Relaxed structures: CdZn3S4

In CdZn3S4, every S atom was replaced by Se or Te. Each began in the structure of CdZn3S4, and the atoms and the lattice relaxed within its symmetry.

CdZn3Se4 (P3m1), relaxed in PBE (VASP):
{"group": "P3m1", "cell": {"a": 4.126, "c": 13.615}, "sites": [["Cd", "1a", 0, 0, 0.5037], ["Se", "1a", 0, 0, 0.1825], ["Se", "1a", 0, 0, 0.6997], ["Se", "1b", "1/3", "2/3", 0.4229], ["Se", "1c", "2/3", "1/3", 0.9416], ["Zn", "1a", 0, 0, 0.0001], ["Zn", "1b", "1/3", "2/3", 0.2408], ["Zn", "1c", "2/3", "1/3", 0.7587]]}

CdZn3Te4 (P3m1), relaxed in PBE (VASP):
{"group": "P3m1", "cell": {"a": 4.435, "c": 14.625}, "sites": [["Cd", "1a", 0, 0, 0.5034], ["Te", "1a", 0, 0, 0.1831], ["Te", "1a", 0, 0, 0.6979], ["Te", "1b", "1/3", "2/3", 0.425], ["Te", "1c", "2/3", "1/3", 0.941], ["Zn", "1a", 0, 0, 0.0003], ["Zn", "1b", "1/3", "2/3", 0.2419], ["Zn", "1c", "2/3", "1/3", 0.7573]]}

CdZn3Se4 (P3m1), held on the lattice of CdZn3S4, relaxed in PBE (VASP):
{"group": "P3m1", "cell": {"a": 3.923, "c": 12.957}, "sites": [["Cd", "1a", 0, 0, 0.5065], ["Se", "1a", 0, 0, 0.1821], ["Se", "1a", 0, 0, 0.7014], ["Se", "1b", "1/3", "2/3", 0.4207], ["Se", "1c", "2/3", "1/3", 0.9422], ["Zn", "1a", 0, 0, 0.9995], ["Zn", "1b", "1/3", "2/3", 0.2386], ["Zn", "1c", "2/3", "1/3", 0.759]]}
